Au4N3Br3 (C2)

This crystal was modelled from Au4N3F3 (C2; itself made from Au2O3 by substitution) by replacing F by Br.

How was it computed?
PBE: plane-wave DFT (our DFT code), gave the structure
PET-MAD-S 1.6: machine-learned potential, relaxed for itself
r2SCAN: meta-GGA DFT (our DFT code), relaxed for itself

Computing times, on virtual CPUs of a shared Intel Xeon (Granite Rapids) server
Method | k-points | One run
PBE (our DFT code) | 8×8×5 | 6.2 min on 1 CPU
r2SCAN (our DFT code) | 8×8×5 | 86 s on 4 CPUs
PET-MAD-S 1.6 | n/a | under 1 s on 1 CPU
One run is the wall time to compute the 10-atom cell from scratch, at fixed geometry with those k-points, plus any analysis of its bands, orbitals and charges, which differs between methods.

The cell's proportions changed by 28% as it relaxed. A machine-learned potential finds that this structure, once disturbed, distorts and gains at least 115 meV per atom. The density of states is a broadened average over interpolated bands, and can be 20% or more from the value at the Fermi level itself. The orbitals' densities at the program's own Fermi level add up to more than the PBE density of states. Two such values in three are over 10% too low, and some by half. The formation energy's elemental references include the Br2 molecule.

Where are the atoms?
The crystal is monoclinic, C2 (No. 5), with a = 11.668 Å, b = 5.535 Å, c = 8.233 Å, β = 126.2°. Its sites are N 2a (0, 0.457, 0), 4c (0.1768, 0.207, 0.358); Br 2b (0, 0.833, 1/2), 4c (0.1819, 0.325, 0.816); Au 4c (0.1638, 0.224, 0.099), 4c (0.3660, 0.030, 0.580).

What does the calculation predict?
Property | PBE | PET-MAD-S 1.6 | r2SCAN
Band gap (eV) | 0.00 | n/a | 0.21
Formation energy (eV/atom) | 0.865 | 0.849 | 0.847
Volume per atom (Å³) | 21.45 | 20.44 | 20.26
Density of states at E_F (states/eV per atom) | 0.19 | n/a | n/a

It has no band gap in PBE, and the states at the Fermi level are mainly N p and Au d. Local-orbital PBE+D4 in the program CP2K has no result, as its relaxation didn't settle in 14 steps.

What is known of its stability?
At 0 K, PBE finds it unstable, with imaginary vibration at the zone centre (down to 132i cm⁻¹). In PBE it is unstable against its elements.